Computed properties of RuAgCo (P3m1)

This crystal was modelled from RuIrCo (P3m1; itself made from Ru by substitution) by replacing Ir by Ag.

VASP relaxed the cell in PBEsol, with PBE PAW potentials (Co, Ru_pv, Ag), a 500 eV cutoff, Gaussian smearing of 0.1 eV. That geometry also served for TM (VASP). A copy was also relaxed with the machine-learned potential PET-OMat-S.

Computing times, on virtual CPUs of a shared Intel Xeon server
Method | k-points | One run
PBEsol (VASP) | 17×17×3 | not given
TM (VASP) | 17×17×3 | not given
r2SCAN (GPAW) | 17×17×3 | 9.1 min on 8 CPUs
PET-OMat-S | n/a | under 1 s on 1 CPU
PBEsol+DMFT (w2dynamics) | 22×22×4 | not given
One run is the wall time to compute the 6-atom cell from scratch, at fixed geometry with those k-points, plus any analysis of its bands, orbitals and charges, which differs between methods. DMFT's k-points and times are for primitive cells, which can have fewer atoms, and one run covers its bands and all the iterations of its loop.

TM is Tao and Mo's meta-GGA, which comes from an expansion of the density matrix. Bulk RuAgCo was computed with parallel spins. At its relaxed geometry under PBEsol, one antiparallel start ends about 150 meV per magnetic atom higher, and no other order was tried.

The crystal is trigonal (P3m1). Its primitive cell in JSON:
{"lattice_angstrom": [[2.682, 0.0, 0.0], [-1.341, 2.3227, 0.0], [0.0, 0.0, 13.1008]], "species": ["Co", "Co", "Ru", "Ru", "Ag", "Ag"], "fractional": [[0.6667, 0.3333, 0.5873], [0.6667, 0.3333, 0.9277], [0.3333, 0.6667, 0.0773], [0.6667, 0.3333, 0.2329], [0.3333, 0.6667, 0.4181], [0.3333, 0.6667, 0.7568]]}

Formation energy (eV/atom): PBEsol gives 0.320, PET-OMat-S gives 0.314
Spin moment per atom (μB): PBEsol gives 0.49, TM gives 0.53
Volume per atom (Å³): PBEsol gives 13.60, PET-OMat-S gives 14.28
Bulk modulus (GPa): PET-OMat-S gives 157

It has no band gap in PBEsol, and the states at the Fermi level are mainly Co d and Ru d. In Quantum ESPRESSO, PBEsol converged to another spin state. Dynamical mean-field theory (PBEsol+DMFT in w2dynamics; U = 7.3 eV and J = 0.88 eV on Co d; U = 4.7 eV and J = 0.62 eV on Ru d) describes the paramagnet at 600 K. Such results depend on U and J. The paramagnet is a metal whose quasiparticles are damped, so its mass enhancement is rough. It has a mass enhancement of 3.3 and unscreened d moments of up to 1.5 μB.

At 0 K, PET-OMat-S finds no imaginary vibration at the zone centre. In PBEsol it is unstable against its elements.